Relaxed structures: MgO

One point defect at a time was put into MgO: O vacancy; Mg vacancy; Li interstitial. The perfect cell has 54 atoms. Its lattice was held, and the atoms relaxed.

A neutral O vacancy in MgO (Fm-3m), 54-atom cell, relaxed in LDA (VASP):
{"group": "Fm-3m", "cell": {"a": 12.485}, "sites": [["Mg", "4a", 0, 0, 0], ["Mg", "24e", 0, 0, 0.3325], ["Mg", "32f", 0.1666, 0.1666, 0.3334], ["Mg", "48h", 0, 0.1666, 0.1666], ["O", "24e", 0, 0, 0.1665], ["O", "32f", 0.1666, 0.1666, 0.1666], ["O", "48i", 0, 0.1671, 0.3329]]}

A neutral Li interstitial in MgO (Fm-3m), 54-atom cell, relaxed in LDA (VASP):
{"group": "F-43m", "cell": {"a": 12.485}, "sites": [["Li", "4d", 0.25, 0.25, 0.75], ["Mg", "4a", 0, 0, 0], ["Mg", "16e", 0.1563, 0.1563, 0.6563], ["Mg", "16e", 0.1672, 0.1672, 0.3328], ["Mg", "24f", 0, 0, 0.333], ["Mg", "48h", 0.0006, 0.1666, 0.1666], ["O", "4b", 0, 0, 0.5], ["O", "16e", 0.1666, 0.1666, 0.1666], ["O", "16e", 0.1687, 0.1687, 0.8313], ["O", "24f", 0, 0, 0.1669], ["O", "48h", 0.0016, 0.1662, 0.3338]]}
